Relaxed structures: Si3N4

One point defect at a time was put into Si3N4: N vacancy (site 1 of 2); Li interstitial. The perfect cell has 42 atoms. Its lattice was held, and the atoms relaxed.

A neutral N vacancy (site 1 of 2) in Si3N4 (P63/m), 42-atom cell, spin-polarized, relaxed in PBEsol (VASP):
{"group": "P-6", "cell": {"a": 7.627, "c": 8.733}, "sites": [["N", "1d", "1/3", "2/3", 0.5], ["N", "2g", 0, 0, 0.3272], ["N", "2h", "1/3", "2/3", 0.1663], ["N", "3j", 0.3697, 0.3636, 0], ["N", "3k", 0.3334, 0.0325, 0.5], ["N", "6l", 0.3323, 0.0317, 0.1659], ["N", "6l", 0.3703, 0.3655, 0.3332], ["Si", "3j", 0.2465, 0.0963, 0], ["Si", "3k", 0.0727, 0.5631, 0.5], ["Si", "6l", 0.0726, 0.5632, 0.1657], ["Si", "6l", 0.2613, 0.1034, 0.3325]]}

A neutral Li interstitial in Si3N4 (P63/m), 42-atom cell, relaxed in PBEsol (VASP):
{"group": "P-3", "cell": {"a": 7.627, "c": 8.733}, "sites": [["Li", "1a", 0, 0, 0], ["N", "2d", "1/3", "2/3", 0.0822], ["N", "2d", "1/3", "2/3", 0.417], ["N", "2d", "1/3", "2/3", 0.7527], ["N", "6g", 0.0293, 0.3212, 0.9175], ["N", "6g", 0.0296, 0.3314, 0.2503], ["N", "6g", 0.0297, 0.3296, 0.5837], ["Si", "6g", 0.1738, 0.4084, 0.0848], ["Si", "6g", 0.1744, 0.4066, 0.4174], ["Si", "6g", 0.1745, 0.4065, 0.7492]]}
